Relaxed structures: RbH2OF

In RbH2OF, one F atom in 8 was replaced by Cl, Se or Br. All runs used one cell of 40 atoms, in which the atoms and the lattice relaxed.

RbH2OF (Pnma), relaxed in r2SCAN:
{"group": "Pnma", "cell": {"a": 7.989, "b": 4.172, "c": 8.289}, "sites": [["F", "4c", 0.1021, 0.75, 0.8597], ["H", "8d", 0.0322, 0.0622, 0.765], ["O", "4c", 0.0061, 0.75, 0.2974], ["Rb", "4c", 0.2408, 0.25, 0.0473]]}

RbH2OF (Pnma), relaxed in r2SCAN+D3(BJ)-ATM:
{"group": "Pnma", "cell": {"a": 7.934, "b": 4.148, "c": 8.253}, "sites": [["F", "4c", 0.1032, 0.75, 0.8611], ["H", "8d", 0.0316, 0.0615, 0.7663], ["O", "4c", 0.008, 0.75, 0.2959], ["Rb", "4c", 0.2418, 0.25, 0.0485]]}

RbH2OF (Pnma), relaxed in HSE06:
{"group": "Pnma", "cell": {"a": 8.027, "b": 4.202, "c": 8.608}, "sites": [["F", "4c", 0.0931, 0.75, 0.8499], ["H", "8d", 0.0403, 0.063, 0.7508], ["O", "4c", 0.0163, 0.25, 0.6855], ["Rb", "4c", 0.2395, 0.25, 0.0332]]}

Cl substituting for F in RbH2OF (Pnma), 1 in 8, relaxed in r2SCAN:
40
Lattice="0 -8.5118 0 8.0616 -4.2559 -0.0307 -0.0333 4.2559 8.5293" pbc="T T T"
Rb 6.086 -9.401 0.511
Rb 6.086 -5.495 0.511
F 0.862 -5.302 1.264
F 0.862 -1.082 1.264
O 3.971 -3.192 1.682
O 4.016 -7.448 1.814
H 0.27 -6.664 1.998
H 0.307 -3.98 2.001
H 0.307 -2.404 2.001
H 0.27 0.28 1.998
H 4.245 -3.973 2.212
H 4.245 -2.411 2.212
H 4.272 -8.247 2.337
H 4.272 -6.649 2.337
O 8 -7.448 2.444
O 8.04 -3.192 2.489
F 4.778 -5.309 3.043
F 4.778 -1.075 3.043
Rb 2.091 -5.375 3.894
Rb 2.091 -1.009 3.894
Rb 5.909 -7.448 4.441
Rb 5.887 -3.192 4.571
F 3.346 -7.448 5.526
F 3.141 -3.192 5.464
O 0.02 -0.689 5.794
O 0.02 2.817 5.794
H 7.895 -9.104 6.211
H 7.895 -5.792 6.211
H 3.668 -4.506 6.305
H 3.668 -1.878 6.305
H 3.781 -6.072 6.362
H 7.737 -4.281 6.414
H 7.737 -2.103 6.414
H 3.781 -0.312 6.362
O 3.946 -5.253 6.887
O 3.946 -1.131 6.887
Cl 7.179 -7.448 7.279
F 7.15 -3.192 7.396
Rb 1.915 1.064 8.116
Rb 2.097 -3.192 8.284

Cl substituting for F in RbH2OF (Pnma), 1 in 8, relaxed in PBEsol:
40
Lattice="0 -8.4631 0 8.0039 -4.2315 -0.0029 -0.0033 4.2315 8.6362" pbc="T T T"
Rb 6.038 -9.356 0.444
Rb 6.038 -5.454 0.444
F 0.806 -5.263 1.339
F 0.806 -1.084 1.339
O 4.096 -7.405 1.744
O 4.021 -3.174 1.683
H 0.343 -6.599 2.068
H 0.327 -3.978 2.105
H 0.327 -2.37 2.105
H 0.343 0.252 2.068
H 4.262 -3.975 2.234
H 4.262 -2.372 2.234
H 4.3 -8.22 2.301
H 4.3 -6.59 2.301
O 0.02 -3.174 2.631
O 0.11 1.058 2.621
F 4.714 -5.289 3.034
F 4.714 -1.058 3.034
Rb 2.076 -5.33 4.023
Rb 2.076 -1.017 4.023
Rb 5.859 -7.405 4.489
Rb 5.912 -3.174 4.493
F 3.261 -3.174 5.577
F 3.357 -7.405 5.678
O 7.897 -4.918 5.767
O 7.897 -1.429 5.767
H 7.749 -9.038 6.246
H 7.749 -5.773 6.246
H 3.659 -4.459 6.438
H 3.659 -1.888 6.438
H 3.714 -6.061 6.504
H 7.681 -4.237 6.481
H 7.681 -2.111 6.481
H 3.714 -0.287 6.504
O 3.851 -5.231 7.055
O 3.851 -1.116 7.055
Cl 7.2 -7.405 7.33
F 7.273 -3.174 7.526
Rb 1.963 1.058 8.355
Rb 2.106 -3.174 8.461

Cl substituting for F in RbH2OF (Pnma), 1 in 8, relaxed in r2SCAN+D3(BJ)-ATM:
40
Lattice="0 -8.4741 0 8.0013 -4.237 -0.0349 -0.0377 4.237 8.4811" pbc="T T T"
Rb 6.027 -9.354 0.514
Rb 6.027 -5.476 0.514
F 0.862 -5.282 1.239
F 0.862 -1.073 1.239
O 3.929 -3.178 1.68
O 3.966 -7.415 1.817
H 0.26 -6.632 1.976
H 0.309 -3.967 1.971
H 0.309 -2.389 1.971
H 0.26 0.276 1.976
H 4.21 -3.958 2.209
H 4.21 -2.397 2.209
H 4.231 -8.214 2.337
H 4.231 -6.616 2.337
O 7.939 -7.415 2.408
O 7.965 -3.178 2.462
F 4.75 -5.283 3.04
F 4.75 -1.073 3.04
Rb 2.07 -5.351 3.859
Rb 2.07 -1.005 3.859
Rb 5.876 -7.415 4.416
Rb 5.847 -3.178 4.555
F 3.101 -3.178 5.42
F 3.317 -7.415 5.477
O 0.032 -0.692 5.779
O 0.032 2.81 5.779
H 7.841 -9.054 6.188
H 7.841 -5.776 6.188
H 3.757 -6.048 6.311
H 3.64 -4.483 6.254
H 3.64 -1.872 6.254
H 3.757 -0.307 6.311
H 7.677 -4.267 6.392
H 7.677 -2.089 6.392
O 3.925 -5.229 6.835
O 3.925 -1.126 6.835
Cl 7.101 -7.415 7.252
F 7.076 -3.178 7.356
Rb 1.899 1.059 8.053
Rb 2.077 -3.178 8.221

Cl substituting for F in RbH2OF (Pnma), 1 in 8, relaxed in HSE06:
40
Lattice="0 -8.5566 0 8.0646 -4.2783 0.0153 0.017 4.2783 8.9724" pbc="T T T"
Rb 6.136 -9.482 0.418
Rb 6.136 -5.492 0.418
F 0.777 -5.317 1.444
F 0.777 -1.1 1.444
O 4.228 -3.209 1.644
O 4.276 -7.487 1.705
H 0.412 -6.694 2.246
H 4.335 -3.997 2.219
H 4.335 -2.421 2.219
H 0.412 0.277 2.246
H 4.363 -8.283 2.282
H 4.363 -6.691 2.282
H 0.391 -3.995 2.318
H 0.391 -2.422 2.318
O 0.257 1.07 2.809
O 0.188 -3.209 2.878
F 4.68 -5.36 3.104
F 4.68 -1.058 3.104
Rb 2.108 -5.388 4.299
Rb 2.108 -1.03 4.299
Rb 5.867 -7.487 4.623
Rb 5.909 -3.209 4.559
F 3.355 -3.209 5.836
F 3.402 -7.487 5.921
O 7.835 -4.922 5.961
O 7.835 -1.496 5.961
H 7.735 -9.202 6.421
H 7.735 -5.772 6.421
H 7.706 -4.265 6.69
H 7.706 -2.152 6.69
H 3.716 -6.105 6.825
H 3.682 -4.534 6.77
H 3.682 -1.883 6.77
H 3.716 -0.312 6.825
O 3.794 -5.298 7.382
O 3.794 -1.119 7.382
Cl 7.304 -7.487 7.529
F 7.408 -3.209 7.852
Rb 1.985 1.07 8.769
Rb 2.112 -3.209 8.869

Se substituting for F in RbH2OF (Pnma), 1 in 8, spin-polarized, relaxed in r2SCAN:
40
Lattice="0 -8.5991 0 8.0063 -4.2996 -0.0419 -0.0526 4.2996 8.75" pbc="T T T"
Rb 6.065 -9.426 0.591
Rb 6.065 -5.622 0.591
F 0.903 -5.372 1.343
F 0.903 -1.078 1.343
O 3.963 -3.225 1.703
O 3.987 -7.524 1.818
H 0.384 -4.018 2.045
H 0.384 -2.431 2.045
H 0.332 -6.738 2.075
H 0.332 0.289 2.075
H 4.189 -4.01 2.246
H 4.189 -2.439 2.246
H 4.18 -8.328 2.361
H 4.18 -6.72 2.361
O 0.005 -3.225 2.505
O 0.039 1.075 2.593
F 4.674 -5.38 3.089
F 4.674 -1.07 3.089
Rb 2.051 -5.435 4.073
Rb 2.051 -1.014 4.073
Rb 5.848 -7.524 4.376
Rb 5.828 -3.225 4.568
F 3.171 -3.225 5.631
F 3.414 -7.524 5.695
O 7.939 -4.85 5.843
O 7.939 -1.599 5.843
H 7.734 -9.321 6.237
H 7.734 -5.727 6.237
H 3.629 -4.557 6.507
H 3.629 -1.893 6.507
H 3.744 -6.125 6.57
H 7.65 -4.241 6.57
H 7.65 -2.209 6.57
H 3.744 -0.324 6.57
O 3.827 -5.308 7.116
O 3.827 -1.142 7.116
Se 7.049 -7.524 7.379
F 7.155 -3.225 7.694
Rb 1.917 1.075 8.351
Rb 2.095 -3.225 8.515

Se substituting for F in RbH2OF (Pnma), 1 in 8, spin-polarized, relaxed in PBEsol:
40
Lattice="0 -8.528 0 7.856 -4.264 -0.0349 -0.0427 4.264 9.0003" pbc="T T T"
Rb 5.968 -9.381 0.497
Rb 5.968 -5.543 0.497
F 0.823 -5.319 1.451
F 0.823 -1.077 1.451
O 4.164 -3.198 1.617
O 4.073 -7.462 1.682
H 0.463 -6.655 2.23
H 0.454 -4.008 2.228
H 4.195 -4.003 2.211
H 0.454 -2.388 2.228
H 4.195 -2.393 2.211
H 0.463 0.259 2.23
H 4.117 -8.281 2.268
H 4.117 -6.643 2.268
O 0.19 -3.198 2.772
O 0.283 1.066 2.804
F 4.449 -5.345 3.07
F 4.449 -1.051 3.07
Rb 5.688 -7.462 4.362
Rb 1.985 -5.377 4.365
Rb 1.985 -1.019 4.365
Rb 5.748 -3.198 4.481
F 3.415 -7.462 5.942
F 3.262 -3.198 5.892
O 7.608 -4.784 5.962
O 7.608 -1.612 5.962
H 7.334 -9.261 6.349
H 7.334 -5.663 6.349
H 3.647 -6.103 6.826
H 3.578 -4.501 6.786
H 7.46 -4.171 6.751
H 7.46 -2.225 6.751
H 3.578 -1.895 6.786
H 3.647 -0.293 6.826
Se 6.842 -7.462 7.425
O 3.661 -5.286 7.41
O 3.661 -1.11 7.41
F 7.184 -3.198 7.94
Rb 1.96 1.066 8.745
Rb 1.977 -3.198 8.836

Se substituting for F in RbH2OF (Pnma), 1 in 8, spin-polarized, relaxed in r2SCAN+D3(BJ)-ATM:
40
Lattice="0 -8.5465 0 7.9681 -4.2732 -0.092 -0.1079 4.2732 8.6142" pbc="T T T"
Rb 5.974 -9.322 0.538
Rb 5.974 -5.635 0.538
F 0.85 -5.349 1.246
F 0.85 -1.061 1.246
O 3.796 -3.205 1.732
O 3.856 -7.478 1.853
H 0.266 -6.696 2.012
H 0.364 -3.999 1.951
H 0.364 -2.411 1.951
H 0.266 0.286 2.012
H 4.122 -3.987 2.227
H 4.122 -2.422 2.227
H 4.127 -8.281 2.362
H 4.127 -6.675 2.362
O -0.009 -3.205 2.416
O -0.014 1.068 2.543
F 4.693 -5.34 3.034
F 4.693 -1.07 3.034
Rb 2.04 -5.402 3.939
Rb 2.04 -1.008 3.939
Rb 5.881 -7.478 4.285
Rb 5.793 -3.205 4.536
F 3.1 -3.205 5.486
F 3.419 -7.478 5.551
O 0.024 -0.61 5.86
O 0.024 2.747 5.86
H 7.757 -9.209 6.173
H 7.757 -5.748 6.173
H 3.722 -6.088 6.428
H 3.566 -4.524 6.357
H 7.597 -4.253 6.423
H 7.597 -2.157 6.423
H 3.566 -1.886 6.357
H 3.722 -0.321 6.428
O 3.778 -5.267 6.972
O 3.778 -1.143 6.972
Se 6.884 -7.478 7.303
F 6.955 -3.205 7.418
Rb 1.834 1.068 8.133
Rb 2.013 -3.205 8.323

Se substituting for F in RbH2OF (Pnma), 1 in 8, spin-polarized, relaxed in HSE06:
40
Lattice="0 -8.6544 0 7.9925 -4.3272 0.0794 0.0825 4.3272 9.2292" pbc="T T T"
Rb 6.17 -9.526 0.573
Rb 6.17 -5.62 0.573
F 0.83 -5.389 1.537
F 0.83 -1.102 1.537
O 4.284 -3.245 1.7
O 4.239 -7.573 1.766
H 4.269 -8.373 2.344
H 4.269 -6.772 2.344
H 4.308 -4.034 2.282
H 4.308 -2.457 2.282
H 0.531 -6.778 2.363
H 0.487 -4.038 2.388
H 0.487 -2.453 2.388
H 0.531 0.288 2.363
O 0.254 -3.245 2.93
O 0.404 1.082 2.933
F 4.58 -5.431 3.179
F 4.58 -1.06 3.179
Rb 5.783 -7.573 4.596
Rb 2.113 -5.457 4.551
Rb 5.864 -3.245 4.626
Rb 2.113 -1.034 4.551
F 3.394 -3.245 6.063
F 3.495 -7.573 6.152
O 7.736 -4.812 6.164
O 7.736 -1.679 6.164
H 7.513 -9.464 6.548
H 7.513 -5.681 6.548
H 3.699 -4.583 7.023
H 7.672 -4.221 6.952
H 7.672 -2.27 6.952
H 3.699 -1.907 7.023
H 3.751 -6.153 7.076
H 3.751 -0.338 7.076
O 3.766 -5.348 7.64
O 3.766 -1.142 7.64
Se 7.182 -7.573 7.665
F 7.487 -3.245 8.242
Rb 2.098 1.082 9.062
Rb 2.165 -3.245 9.196

Br substituting for F in RbH2OF (Pnma), 1 in 8, relaxed in r2SCAN:
40
Lattice="0 -8.5681 0 8.0755 -4.284 -0.0194 -0.0213 4.284 8.6618" pbc="T T T"
Rb 6.106 -9.417 0.573
Rb 6.106 -5.577 0.573
F 0.891 -5.334 1.33
F 0.891 -1.092 1.33
O 4.009 -3.213 1.693
O 4.044 -7.497 1.847
H 0.296 -6.711 2.041
H 0.333 -4.004 2.048
H 0.333 -2.422 2.048
H 0.296 0.285 2.041
H 4.251 -3.996 2.234
H 4.251 -2.43 2.234
H 4.268 -8.302 2.377
H 4.268 -6.693 2.377
O 8.024 -7.497 2.486
O -0.004 1.071 2.554
F 4.757 -5.345 3.083
F 4.757 -1.081 3.083
Rb 2.101 -5.423 3.991
Rb 2.101 -1.003 3.991
Rb 5.883 -7.497 4.436
Rb 5.889 -3.213 4.593
F 3.394 -7.497 5.637
F 3.174 -3.213 5.555
O 0.002 -0.576 5.835
O 0.002 2.718 5.835
H 7.915 -9.263 6.219
H 7.915 -5.731 6.219
H 3.665 -4.534 6.421
H 3.665 -1.892 6.421
H 3.794 -6.099 6.495
H 7.754 -4.244 6.523
H 7.754 -2.182 6.523
H 3.794 -0.327 6.495
O 3.914 -5.275 7.024
O 3.914 -1.151 7.024
Br 7.183 -7.497 7.36
F 7.212 -3.213 7.592
Rb 1.946 1.071 8.27
Rb 2.162 -3.213 8.455

Br substituting for F in RbH2OF (Pnma), 1 in 8, relaxed in PBEsol:
40
Lattice="0 -8.5169 0 8.0249 -4.2584 0.0055 0.0058 4.2584 8.7547" pbc="T T T"
Rb 6.064 -9.36 0.499
Rb 6.064 -5.544 0.499
F 0.825 -5.29 1.392
F 0.825 -1.098 1.392
O 4.041 -3.194 1.705
O 4.125 -7.452 1.774
H 0.386 -6.642 2.107
H 0.335 -4.002 2.147
H 0.335 -2.386 2.147
H 0.386 0.254 2.107
H 4.298 -8.273 2.335
H 4.298 -6.631 2.335
H 4.261 -3.998 2.258
H 4.261 -2.39 2.258
O 0.005 -3.194 2.655
O 0.168 1.065 2.661
F 4.692 -5.333 3.059
F 4.692 -1.054 3.059
Rb 2.086 -5.374 4.117
Rb 2.086 -1.014 4.117
Rb 5.83 -7.452 4.481
Rb 5.927 -3.194 4.483
F 3.317 -3.194 5.659
F 3.406 -7.452 5.788
O 7.903 -4.842 5.814
O 7.903 -1.545 5.814
H 7.755 -9.188 6.252
H 7.755 -5.717 6.252
H 3.675 -4.485 6.544
H 3.675 -1.903 6.544
H 3.733 -6.088 6.627
H 7.707 -4.201 6.571
H 7.707 -2.187 6.571
H 3.733 -0.299 6.627
O 3.827 -5.253 7.176
O 3.827 -1.135 7.176
Br 7.2 -7.452 7.405
F 7.339 -3.194 7.69
Rb 1.996 1.065 8.494
Rb 2.164 -3.194 8.612

Br substituting for F in RbH2OF (Pnma), 1 in 8, relaxed in r2SCAN+D3(BJ)-ATM:
40
Lattice="0 -8.5245 0 8.0216 -4.2622 -0.0272 -0.0297 4.2622 8.6017" pbc="T T T"
Rb 6.05 -9.362 0.575
Rb 6.05 -5.556 0.575
F 0.893 -5.31 1.3
F 0.893 -1.083 1.3
O 3.956 -3.197 1.691
O 3.987 -7.459 1.854
H 0.281 -6.674 2.013
H 0.335 -3.987 2.011
H 0.335 -2.407 2.011
H 0.281 0.281 2.013
H 4.213 -3.978 2.228
H 4.213 -2.415 2.228
H 4.226 -8.263 2.38
O 7.966 -7.459 2.44
H 4.226 -6.655 2.38
O 7.996 -3.197 2.499
F 4.734 -5.315 3.074
F 4.734 -1.078 3.074
Rb 2.08 -5.394 3.945
Rb 2.08 -1 3.945
Rb 5.86 -7.459 4.404
Rb 5.849 -3.197 4.576
F 3.13 -3.197 5.503
F 3.366 -7.459 5.579
O 0.016 -0.584 5.808
O 0.016 2.715 5.808
H 7.872 -9.202 6.186
H 7.872 -5.716 6.186
H 3.775 -6.073 6.435
H 3.64 -4.51 6.364
H 3.64 -1.884 6.364
H 3.775 -0.32 6.435
H 7.698 -4.229 6.48
H 7.698 -2.164 6.48
O 3.899 -5.25 6.964
O 3.899 -1.144 6.964
Br 7.106 -7.459 7.327
F 7.132 -3.197 7.527
Rb 1.925 1.066 8.188
Rb 2.14 -3.197 8.378

Br substituting for F in RbH2OF (Pnma), 1 in 8, relaxed in HSE06:
40
Lattice="0 -8.6246 0 8.0942 -4.3123 0.0488 0.0528 4.3123 9.0651" pbc="T T T"
Rb 6.188 -9.513 0.51
Rb 6.188 -5.58 0.51
F 0.809 -5.353 1.491
F 0.809 -1.116 1.491
O 4.258 -3.234 1.687
O 4.313 -7.547 1.76
H 4.372 -8.347 2.335
H 0.456 -6.751 2.269
H 4.372 -6.746 2.335
H 0.403 -4.023 2.345
H 4.343 -4.023 2.263
H 0.403 -2.445 2.345
H 4.343 -2.446 2.263
H 0.456 0.283 2.269
O 0.304 1.078 2.829
O 0.165 -3.234 2.888
F 4.674 -5.407 3.145
F 4.674 -1.061 3.145
Rb 2.125 -5.438 4.379
Rb 2.125 -1.031 4.379
Rb 5.847 -7.547 4.638
Rb 5.935 -3.234 4.577
F 3.403 -3.234 5.895
F 3.444 -7.547 6.016
O 7.871 -4.844 6.027
O 7.871 -1.625 6.027
H 7.767 -9.378 6.441
H 7.767 -5.715 6.441
H 3.718 -4.564 6.845
H 7.762 -4.234 6.797
H 7.762 -2.235 6.797
H 3.718 -1.904 6.845
H 3.758 -6.134 6.921
H 3.758 -0.334 6.921
O 3.823 -5.32 7.468
O 3.823 -1.148 7.468
Br 7.361 -7.547 7.604
F 7.505 -3.234 8.027
Rb 2.051 1.078 8.883
Rb 2.216 -3.234 9.005
